Relaxed structures: RuCu3Al3

In RuCu3Al3, every Ru atom was replaced by Ag, Ir or Pt. Each began in the structure of RuCu3Al3, and the atoms and the lattice relaxed within its symmetry.

RuCu3Al3 (R3m), relaxed in SOGGA (VASP):
{"group": "R3m", "cell": {"a": 2.743, "c": 42.467}, "sites": [["Al", "3a", 0, 0, 0.1424], ["Al", "3a", 0, 0, 0.5724], ["Al", "3a", 0, 0, 0.7139], ["Cu", "3a", 0, 0, 0.2863], ["Cu", "3a", 0, 0, 0.8576], ["Cu", "3a", 0, 0, 0.9993], ["Ru", "3a", 0, 0, 0.4281]]}

RuCu3Al3 (R3m), relaxed in LDA (our DFT code):
{"group": "R3m", "cell": {"a": 2.732, "c": 41.819}, "sites": [["Al", "3a", 0, 0, 0.1426], ["Al", "3a", 0, 0, 0.5725], ["Al", "3a", 0, 0, 0.7136], ["Cu", "3a", 0, 0, 0.2863], ["Cu", "3a", 0, 0, 0.8578], ["Cu", "3a", 0, 0, 0.9991], ["Ru", "3a", 0, 0, 0.4281]]}

AgCu3Al3 (R3m), relaxed in r2SCAN (our DFT code):
{"group": "R3m", "cell": {"a": 2.774, "c": 44.023}, "sites": [["Ag", "3a", 0, 0, 0.4282], ["Al", "3a", 0, 0, 0.1476], ["Al", "3a", 0, 0, 0.5732], ["Al", "3a", 0, 0, 0.7086], ["Cu", "3a", 0, 0, 0.2853], ["Cu", "3a", 0, 0, 0.8601], ["Cu", "3a", 0, 0, 0.9969]]}

AgCu3Al3 (R3m), relaxed in PBEsol (VASP):
{"group": "R3m", "cell": {"a": 2.774, "c": 43.742}, "sites": [["Ag", "3a", 0, 0, 0.5718], ["Al", "3a", 0, 0, 0.2912], ["Al", "3a", 0, 0, 0.4268], ["Al", "3a", 0, 0, 0.8527], ["Cu", "3a", 0, 0, 0.003], ["Cu", "3a", 0, 0, 0.14], ["Cu", "3a", 0, 0, 0.7146]]}

AgCu3Al3 (R3m), relaxed in SOGGA (VASP):
{"group": "R3m", "cell": {"a": 2.761, "c": 43.75}, "sites": [["Ag", "3a", 0, 0, 0.4282], ["Al", "3a", 0, 0, 0.1472], ["Al", "3a", 0, 0, 0.5732], ["Al", "3a", 0, 0, 0.709], ["Cu", "3a", 0, 0, 0.2855], ["Cu", "3a", 0, 0, 0.8599], ["Cu", "3a", 0, 0, 0.997]]}

AgCu3Al3 (R3m), relaxed in LDA (our DFT code):
{"group": "R3m", "cell": {"a": 2.747, "c": 43.084}, "sites": [["Ag", "3a", 0, 0, 0.5718], ["Al", "3a", 0, 0, 0.2914], ["Al", "3a", 0, 0, 0.4267], ["Al", "3a", 0, 0, 0.8525], ["Cu", "3a", 0, 0, 0.0032], ["Cu", "3a", 0, 0, 0.1399], ["Cu", "3a", 0, 0, 0.7145]]}

AgCu3Al3 (R3m), relaxed in HSE06 (our DFT code):
{"group": "R3m", "cell": {"a": 2.801, "c": 44.464}, "sites": [["Ag", "3a", 0, 0, 0.4283], ["Al", "3a", 0, 0, 0.1472], ["Al", "3a", 0, 0, 0.5732], ["Al", "3a", 0, 0, 0.709], ["Cu", "3a", 0, 0, 0.2852], ["Cu", "3a", 0, 0, 0.8599], ["Cu", "3a", 0, 0, 0.9973]]}

IrCu3Al3 (R3m), relaxed in r2SCAN (our DFT code):
{"group": "R3m", "cell": {"a": 2.765, "c": 42.566}, "sites": [["Al", "3a", 0, 0, 0.1429], ["Al", "3a", 0, 0, 0.5724], ["Al", "3a", 0, 0, 0.7133], ["Cu", "3a", 0, 0, 0.2862], ["Cu", "3a", 0, 0, 0.8576], ["Cu", "3a", 0, 0, 0.9994], ["Ir", "3a", 0, 0, 0.4282]]}

IrCu3Al3 (R3m), relaxed in PBEsol (VASP):
{"group": "R3m", "cell": {"a": 2.764, "c": 42.443}, "sites": [["Al", "3a", 0, 0, 0.143], ["Al", "3a", 0, 0, 0.5724], ["Al", "3a", 0, 0, 0.7132], ["Cu", "3a", 0, 0, 0.2862], ["Cu", "3a", 0, 0, 0.8576], ["Cu", "3a", 0, 0, 0.9993], ["Ir", "3a", 0, 0, 0.4282]]}

IrCu3Al3 (R3m), relaxed in SOGGA (VASP):
{"group": "R3m", "cell": {"a": 2.751, "c": 42.496}, "sites": [["Al", "3a", 0, 0, 0.143], ["Al", "3a", 0, 0, 0.5724], ["Al", "3a", 0, 0, 0.7132], ["Cu", "3a", 0, 0, 0.2863], ["Cu", "3a", 0, 0, 0.8577], ["Cu", "3a", 0, 0, 0.9992], ["Ir", "3a", 0, 0, 0.4282]]}

IrCu3Al3 (R3m), relaxed in LDA (our DFT code):
{"group": "R3m", "cell": {"a": 2.74, "c": 41.841}, "sites": [["Al", "3a", 0, 0, 0.1434], ["Al", "3a", 0, 0, 0.5726], ["Al", "3a", 0, 0, 0.7128], ["Cu", "3a", 0, 0, 0.2862], ["Cu", "3a", 0, 0, 0.8579], ["Cu", "3a", 0, 0, 0.999], ["Ir", "3a", 0, 0, 0.4282]]}

IrCu3Al3 (R3m), relaxed in HSE06 (our DFT code):
{"group": "R3m", "cell": {"a": 2.78, "c": 42.96}, "sites": [["Al", "3a", 0, 0, 0.1421], ["Al", "3a", 0, 0, 0.5721], ["Al", "3a", 0, 0, 0.7143], ["Cu", "3a", 0, 0, 0.0001], ["Cu", "3a", 0, 0, 0.2862], ["Cu", "3a", 0, 0, 0.857], ["Ir", "3a", 0, 0, 0.4283]]}

PtCu3Al3 (R3m), relaxed in r2SCAN (our DFT code):
{"group": "R3m", "cell": {"a": 2.784, "c": 42.677}, "sites": [["Al", "3a", 0, 0, 0.2876], ["Al", "3a", 0, 0, 0.4275], ["Al", "3a", 0, 0, 0.8562], ["Cu", "3a", 0, 0, 0.001], ["Cu", "3a", 0, 0, 0.1421], ["Cu", "3a", 0, 0, 0.714], ["Pt", "3a", 0, 0, 0.5717]]}

PtCu3Al3 (R3m), relaxed in PBEsol (VASP):
{"group": "R3m", "cell": {"a": 2.782, "c": 42.544}, "sites": [["Al", "3a", 0, 0, 0.2877], ["Al", "3a", 0, 0, 0.4274], ["Al", "3a", 0, 0, 0.8561], ["Cu", "3a", 0, 0, 0.0011], ["Cu", "3a", 0, 0, 0.142], ["Cu", "3a", 0, 0, 0.7139], ["Pt", "3a", 0, 0, 0.5718]]}

PtCu3Al3 (R3m), relaxed in SOGGA (VASP):
{"group": "R3m", "cell": {"a": 2.767, "c": 42.6}, "sites": [["Al", "3a", 0, 0, 0.2877], ["Al", "3a", 0, 0, 0.4274], ["Al", "3a", 0, 0, 0.8561], ["Cu", "3a", 0, 0, 0.0011], ["Cu", "3a", 0, 0, 0.142], ["Cu", "3a", 0, 0, 0.7138], ["Pt", "3a", 0, 0, 0.5718]]}

PtCu3Al3 (R3m), relaxed in LDA (our DFT code):
{"group": "R3m", "cell": {"a": 2.759, "c": 41.909}, "sites": [["Al", "3a", 0, 0, 0.2882], ["Al", "3a", 0, 0, 0.4273], ["Al", "3a", 0, 0, 0.8557], ["Cu", "3a", 0, 0, 0.0014], ["Cu", "3a", 0, 0, 0.1418], ["Cu", "3a", 0, 0, 0.7139], ["Pt", "3a", 0, 0, 0.5718]]}

PtCu3Al3 (R3m), relaxed in HSE06 (our DFT code):
{"group": "R3m", "cell": {"a": 2.807, "c": 42.957}, "sites": [["Al", "3a", 0, 0, 0.143], ["Al", "3a", 0, 0, 0.5723], ["Al", "3a", 0, 0, 0.7133], ["Cu", "3a", 0, 0, 0.286], ["Cu", "3a", 0, 0, 0.8574], ["Cu", "3a", 0, 0, 0.9997], ["Pt", "3a", 0, 0, 0.4284]]}
